Relaxed structures: Ni2In3

In Ni2In3, one In atom in 18 (11-fold site) was replaced by Cr or Ru. All runs used one cell of 30 atoms, in which the atoms and the lattice relaxed.

Ni2In3 (P-3m1), relaxed in r2SCAN+rVV10:
{"group": "P-3m1", "cell": {"a": 4.356, "c": 5.283}, "sites": [["In", "1a", 0, 0, 0], ["In", "2d", "1/3", "2/3", 0.3539], ["Ni", "2d", "1/3", "2/3", 0.8586]]}

Cr substituting for In (11-fold site) in Ni2In3 (P-3m1), 1 in 18, spin-polarized, relaxed in r2SCAN:
{"group": "P31m", "cell": {"a": 7.566, "c": 10.567}, "sites": [["Cr", "1a", 0, 0, 0.3303], ["In", "1a", 0, 0, 0.8237], ["In", "2b", "1/3", "2/3", 0.3204], ["In", "2b", "1/3", "2/3", 0.8233], ["In", "3c", 0, 0.3175, 0.1808], ["In", "3c", 0, 0.3345, 0.6763], ["In", "3c", 0, 0.6643, 0.0025], ["In", "3c", 0, 0.6725, 0.4918], ["Ni", "1a", 0, 0, 0.0698], ["Ni", "1a", 0, 0, 0.5732], ["Ni", "2b", "1/3", "2/3", 0.0709], ["Ni", "2b", "1/3", "2/3", 0.5689], ["Ni", "3c", 0, 0.333, 0.9305], ["Ni", "3c", 0, 0.3356, 0.4301]]}

Cr substituting for In (11-fold site) in Ni2In3 (P-3m1), 1 in 18, spin-polarized, relaxed in PBEsol:
{"group": "P31m", "cell": {"a": 7.523, "c": 10.497}, "sites": [["Cr", "1a", 0, 0, 0.3322], ["In", "1a", 0, 0, 0.8239], ["In", "2b", "1/3", "2/3", 0.3198], ["In", "2b", "1/3", "2/3", 0.8229], ["In", "3c", 0, 0.3158, 0.1816], ["In", "3c", 0, 0.3338, 0.6765], ["In", "3c", 0, 0.6642, 0.0026], ["In", "3c", 0, 0.67, 0.4912], ["Ni", "1a", 0, 0, 0.0722], ["Ni", "1a", 0, 0, 0.5706], ["Ni", "2b", "1/3", "2/3", 0.0708], ["Ni", "2b", "1/3", "2/3", 0.5686], ["Ni", "3c", 0, 0.3305, 0.4296], ["Ni", "3c", 0, 0.3327, 0.9308]]}

Cr substituting for In (11-fold site) in Ni2In3 (P-3m1), 1 in 18, spin-polarized, relaxed in r2SCAN+rVV10:
{"group": "P31m", "cell": {"a": 7.528, "c": 10.526}, "sites": [["Cr", "1a", 0, 0, 0.3304], ["In", "1a", 0, 0, 0.8237], ["In", "2b", "1/3", "2/3", 0.3204], ["In", "2b", "1/3", "2/3", 0.8232], ["In", "3c", 0, 0.3177, 0.1809], ["In", "3c", 0, 0.3344, 0.6763], ["In", "3c", 0, 0.6644, 0.0025], ["In", "3c", 0, 0.672, 0.4919], ["Ni", "1a", 0, 0, 0.0702], ["Ni", "1a", 0, 0, 0.5729], ["Ni", "2b", "1/3", "2/3", 0.071], ["Ni", "2b", "1/3", "2/3", 0.569], ["Ni", "3c", 0, 0.333, 0.9304], ["Ni", "3c", 0, 0.3349, 0.4299]]}

Cr substituting for In (11-fold site) in Ni2In3 (P-3m1), 1 in 18, spin-polarized, relaxed in HSE06:
{"group": "P31m", "cell": {"a": 7.579, "c": 10.565}, "sites": [["Cr", "1a", 0, 0, 0.3288], ["In", "1a", 0, 0, 0.824], ["In", "2b", "1/3", "2/3", 0.3215], ["In", "2b", "1/3", "2/3", 0.8242], ["In", "3c", 0, 0.319, 0.1799], ["In", "3c", 0, 0.3349, 0.6756], ["In", "3c", 0, 0.6647, 0.0024], ["In", "3c", 0, 0.6754, 0.4921], ["Ni", "1a", 0, 0, 0.068], ["Ni", "1a", 0, 0, 0.5762], ["Ni", "2b", "1/3", "2/3", 0.0713], ["Ni", "2b", "1/3", "2/3", 0.5698], ["Ni", "3c", 0, 0.3334, 0.9298], ["Ni", "3c", 0, 0.3404, 0.4302]]}

Ru substituting for In (11-fold site) in Ni2In3 (P-3m1), 1 in 18, relaxed in r2SCAN:
{"group": "P31m", "cell": {"a": 7.559, "c": 10.524}, "sites": [["In", "1a", 0, 0, 0.8251], ["In", "2b", "1/3", "2/3", 0.3195], ["In", "2b", "1/3", "2/3", 0.8234], ["In", "3c", 0, 0.3083, 0.1835], ["In", "3c", 0, 0.3337, 0.6762], ["In", "3c", 0, 0.6631, 0.0022], ["In", "3c", 0, 0.6685, 0.4876], ["Ni", "1a", 0, 0, 0.0708], ["Ni", "1a", 0, 0, 0.5734], ["Ni", "2b", "1/3", "2/3", 0.0722], ["Ni", "2b", "1/3", "2/3", 0.5683], ["Ni", "3c", 0, 0.3244, 0.4298], ["Ni", "3c", 0, 0.3331, 0.9313], ["Ru", "1a", 0, 0, 0.3317]]}

Ru substituting for In (11-fold site) in Ni2In3 (P-3m1), 1 in 18, relaxed in PBEsol:
{"group": "P31m", "cell": {"a": 7.522, "c": 10.469}, "sites": [["In", "1a", 0, 0, 0.8246], ["In", "2b", "1/3", "2/3", 0.319], ["In", "2b", "1/3", "2/3", 0.8231], ["In", "3c", 0, 0.3083, 0.184], ["In", "3c", 0, 0.3339, 0.6767], ["In", "3c", 0, 0.6632, 0.0023], ["In", "3c", 0, 0.6692, 0.4868], ["Ni", "1a", 0, 0, 0.0706], ["Ni", "1a", 0, 0, 0.5731], ["Ni", "2b", "1/3", "2/3", 0.0718], ["Ni", "2b", "1/3", "2/3", 0.568], ["Ni", "3c", 0, 0.3261, 0.4306], ["Ni", "3c", 0, 0.333, 0.9317], ["Ru", "1a", 0, 0, 0.3314]]}

Ru substituting for In (11-fold site) in Ni2In3 (P-3m1), 1 in 18, relaxed in r2SCAN+rVV10:
{"group": "P31m", "cell": {"a": 7.522, "c": 10.484}, "sites": [["In", "1a", 0, 0, 0.8252], ["In", "2b", "1/3", "2/3", 0.3196], ["In", "2b", "1/3", "2/3", 0.8233], ["In", "3c", 0, 0.3097, 0.1833], ["In", "3c", 0, 0.3336, 0.6763], ["In", "3c", 0, 0.6634, 0.0022], ["In", "3c", 0, 0.6688, 0.4877], ["Ni", "1a", 0, 0, 0.0716], ["Ni", "1a", 0, 0, 0.5735], ["Ni", "2b", "1/3", "2/3", 0.0723], ["Ni", "2b", "1/3", "2/3", 0.5685], ["Ni", "3c", 0, 0.3253, 0.4296], ["Ni", "3c", 0, 0.3333, 0.9311], ["Ru", "1a", 0, 0, 0.3311]]}

Ru substituting for In (11-fold site) in Ni2In3 (P-3m1), 1 in 18, relaxed in HSE06:
{"group": "P31m", "cell": {"a": 7.556, "c": 10.539}, "sites": [["In", "1a", 0, 0, 0.8259], ["In", "2b", "1/3", "2/3", 0.3197], ["In", "2b", "1/3", "2/3", 0.8245], ["In", "3c", 0, 0.3048, 0.1844], ["In", "3c", 0, 0.3345, 0.6755], ["In", "3c", 0, 0.6629, 0.0024], ["In", "3c", 0, 0.6722, 0.4851], ["Ni", "1a", 0, 0, 0.0691], ["Ni", "1a", 0, 0, 0.5764], ["Ni", "2b", "1/3", "2/3", 0.0728], ["Ni", "2b", "1/3", "2/3", 0.5685], ["Ni", "3c", 0, 0.3285, 0.4301], ["Ni", "3c", 0, 0.3339, 0.9311], ["Ru", "1a", 0, 0, 0.3317]]}
